Relaxed structures: ScHf4N4

In ScHf4N4, every Sc atom was replaced by Al or In. Each began in the structure of ScHf4N4, and the atoms and the lattice relaxed within its symmetry.

ScHf4N4 (I4/m), relaxed in optB88-vdW (VASP):
{"group": "I4/m", "cell": {"a": 7.191, "c": 4.505}, "sites": [["Hf", "8h", 0.1095, 0.6905, 0.5], ["N", "8h", 0.0997, 0.6972, 0], ["Sc", "2a", 0, 0, 0]]}

ScHf4N4 (I4/m), relaxed in r2SCAN-L (VASP):
{"group": "I4/m", "cell": {"a": 7.18, "c": 4.491}, "sites": [["Hf", "8h", 0.1093, 0.6907, 0.5], ["N", "8h", 0.0997, 0.6968, 0], ["Sc", "2a", 0, 0, 0]]}

ScHf4N4 (I4/m), relaxed in HSE06 (our DFT code):
{"group": "I4/m", "cell": {"a": 7.178, "c": 4.494}, "sites": [["Hf", "8h", 0.11, 0.689, 0.5], ["N", "8h", 0.0994, 0.6985, 0], ["Sc", "2a", 0, 0, 0]]}

ScHf4N4 (I4/m), relaxed in HISS (our DFT code):
{"group": "I4/m", "cell": {"a": 7.163, "c": 4.481}, "sites": [["Hf", "8h", 0.1097, 0.6892, 0.5], ["N", "8h", 0.0994, 0.6985, 0], ["Sc", "2a", 0, 0, 0]]}

AlHf4N4 (I4/m), relaxed in PBEsol (our DFT code):
{"group": "I4/m", "cell": {"a": 6.973, "c": 4.478}, "sites": [["Al", "2a", 0, 0, 0], ["Hf", "8h", 0.101, 0.6969, 0.5], ["N", "8h", 0.0949, 0.7107, 0]]}

AlHf4N4 (I4/m), relaxed in r2SCAN-L (VASP):
{"group": "I4/m", "cell": {"a": 6.992, "c": 4.505}, "sites": [["Al", "2a", 0, 0, 0], ["Hf", "8h", 0.1002, 0.6996, 0.5], ["N", "8h", 0.0949, 0.7088, 0]]}

AlHf4N4 (I4/m), relaxed in HSE06 (our DFT code):
{"group": "I4/m", "cell": {"a": 6.996, "c": 4.502}, "sites": [["Al", "2a", 0, 0, 0], ["Hf", "8h", 0.1011, 0.6967, 0.5], ["N", "8h", 0.0953, 0.7108, 0]]}

AlHf4N4 (I4/m), relaxed in HISS (our DFT code):
{"group": "I4/m", "cell": {"a": 6.97, "c": 4.495}, "sites": [["Al", "2a", 0, 0, 0], ["Hf", "8h", 0.1007, 0.6968, 0.5], ["N", "8h", 0.0953, 0.7116, 0]]}

InHf4N4 (I4/m), unstable to distortion according to a learned potential, relaxed in PBEsol (our DFT code):
{"group": "I4/m", "cell": {"a": 7.551, "c": 4.41}, "sites": [["Hf", "8h", 0.1377, 0.6626, 0.5], ["In", "2a", 0, 0, 0], ["N", "8h", 0.1359, 0.6466, 0]]}

InHf4N4 (I4/m), unstable to distortion according to a learned potential, relaxed in optB88-vdW (VASP):
{"group": "I4/m", "cell": {"a": 7.623, "c": 4.437}, "sites": [["Hf", "8h", 0.1392, 0.6615, 0.5], ["In", "2a", 0, 0, 0], ["N", "8h", 0.1376, 0.644, 0]]}

InHf4N4 (I4/m), unstable to distortion according to a learned potential, relaxed in HSE06 (our DFT code):
{"group": "I4/m", "cell": {"a": 7.606, "c": 4.422}, "sites": [["Hf", "8h", 0.1373, 0.6634, 0.5], ["In", "2a", 0, 0, 0], ["N", "8h", 0.1368, 0.645, 0]]}

InHf4N4 (I4/m), unstable to distortion according to a learned potential, relaxed in HISS (our DFT code):
{"group": "I4/m", "cell": {"a": 7.596, "c": 4.409}, "sites": [["Hf", "8h", 0.1378, 0.6637, 0.5], ["In", "2a", 0, 0, 0], ["N", "8h", 0.1378, 0.6435, 0]]}

AlHf4N4 (I4/m), held on the lattice of ScHf4N4, relaxed in r2SCAN (our DFT code) (doubtful: two programs disagree under PBEsol):
{"group": "I4/m", "cell": {"a": 7.185, "c": 4.496}, "sites": [["Al", "2a", 0, 0, 0], ["Hf", "8h", 0.1054, 0.699, 0.5], ["N", "8h", 0.1009, 0.6914, 0]]}

AlHf4N4 (I4/m), held on the lattice of ScHf4N4, relaxed in PBEsol (our DFT code) (doubtful: two programs disagree under PBEsol):
{"group": "I4/m", "cell": {"a": 7.138, "c": 4.476}, "sites": [["Al", "2a", 0, 0, 0], ["Hf", "8h", 0.105, 0.695, 0.5], ["N", "8h", 0.0972, 0.7037, 0]]}

AlHf4N4 (I4/m), held on the lattice of ScHf4N4, relaxed in r2SCAN-L (VASP):
{"group": "I4/m", "cell": {"a": 7.18, "c": 4.491}, "sites": [["Al", "2a", 0, 0, 0], ["Hf", "8h", 0.1056, 0.6995, 0.5], ["N", "8h", 0.1013, 0.6897, 0]]}

AlHf4N4 (I4/m), held on the lattice of ScHf4N4, relaxed in HSE06 (our DFT code):
{"group": "I4/m", "cell": {"a": 7.178, "c": 4.494}, "sites": [["Al", "2a", 0, 0, 0], ["Hf", "8h", 0.1061, 0.6976, 0.5], ["N", "8h", 0.102, 0.6902, 0]]}

AlHf4N4 (I4/m), held on the lattice of ScHf4N4, relaxed in HISS (our DFT code):
{"group": "I4/m", "cell": {"a": 7.163, "c": 4.481}, "sites": [["Al", "2a", 0, 0, 0], ["Hf", "8h", 0.1056, 0.6986, 0.5], ["N", "8h", 0.1023, 0.6891, 0]]}
